Relaxed structures: AlBN2

In AlBN2, every N atom was replaced by P or As. Each began in the structure of AlBN2, and the atoms and the lattice relaxed within its symmetry.

AlBP2 (Cm), relaxed in PBE (VASP):
{"group": "Cm", "cell": {"a": 14.243, "b": 3.328, "c": 6.16, "beta": 105.43}, "sites": [["Al", "2a", 0.0561, 0.5, 0.5133], ["Al", "2a", 0.2918, 0.5, 0.4751], ["B", "2a", 0.2394, 0, 0.9284], ["B", "2a", 0.4927, 0.5, 0.9692], ["P", "2a", 0.0021, 0.5, 0.1201], ["P", "2a", 0.199, 0, 0.6024], ["P", "2a", 0.2558, 0.5, 0.079], ["P", "2a", 0.4631, 0.5, 0.6458]]}

AlBAs2 (Cm), relaxed in PBE (VASP):
{"group": "Cm", "cell": {"a": 13.833, "b": 3.6, "c": 6.488, "beta": 112.81}, "sites": [["Al", "2a", 0.0674, 0.5, 0.5457], ["Al", "2a", 0.2751, 0.5, 0.1168], ["As", "2a", 0.2085, 0, 0.8419], ["As", "2a", 0.2362, 0.5, 0.4553], ["As", "2a", 0.463, 0, 0.8036], ["As", "2a", 0.4713, 0.5, 0.2809], ["B", "2a", 0.2971, 0, 0.6396], ["B", "2a", 0.4813, 0.5, 0.9829]]}
